Hexagonal Li3Lu3ZnAg2 from first principles

This crystal was modelled from MgLaZn (P-62m) by replacing La by Lu, then replacing Mg by Li, then replacing 66.7% of the Zn by Ag in an ordered pattern.

Method
r2SCAN: meta-GGA DFT, gave the structure
HSE06: hybrid DFT, relaxed for itself
PBEsol: plane-wave DFT, relaxed for itself
SevenNet-l3i5: machine-learned potential, relaxed for itself

Computing times, on virtual CPUs of a shared AMD EPYC server
Method | k-points | One run
r2SCAN | 5×5×7 | 50 s on 1 CPU
PBEsol | 5×5×7 | 35 s on 1 CPU
HSE06 | 5×5×7 | 2.1 min on 6 CPUs
SevenNet-l3i5 | n/a | under 1 s on 1 CPU
One run is the wall time to compute the 9-atom cell from scratch, at fixed geometry with those k-points, plus any analysis of its bands, orbitals and charges, which differs between methods.

HSE06 tends to make a metal's bands too wide and its moments too large, so a GGA is often nearer to measurement. The density of states is a broadened average over interpolated bands, and can be 20% or more from the value at the Fermi level itself.

Structure
The crystal is hexagonal (P-6). Its primitive cell in extended XYZ format, in Å:
9
Lattice="7.0585 0 0 -3.5292 6.1128 0 0 0 4.3028" pbc="T T T"
Li 6.221 1.449 2.151
Li 1.674 0.001 2.151
Li 2.693 4.663 2.151
Ag 0 0 0
Ag 3.529 2.038 2.151
Zn 0 4.075 2.151
Lu -1.998 3.557 0
Lu 0.55 6.064 0
Lu 1.448 2.604 0

Stability
At 0 K, r2SCAN finds no imaginary vibration at the zone centre.

Properties
Property | Method and value
Formation energy (eV/atom) | r2SCAN gives −0.165, HSE06 gives −0.167, PBEsol gives −0.151, SevenNet-l3i5 gives −0.236
Volume per atom (Å³) | r2SCAN gives 20.63, HSE06 gives 21.41, PBEsol gives 20.02, SevenNet-l3i5 gives 20.61
Bulk modulus (GPa) | PBEsol gives 54, SevenNet-l3i5 gives 54
Density of states within 0.4 eV of E_F (states/eV per atom) | r2SCAN gives 0.73, HSE06 gives 0.62, PBEsol gives 0.81
Shear modulus (GPa) | PBEsol gives 15, SevenNet-l3i5 gives 17
Debye temperature from elasticity (K) | PBEsol gives 175, SevenNet-l3i5 gives 185

It has no band gap in r2SCAN. It has none in HSE06 either.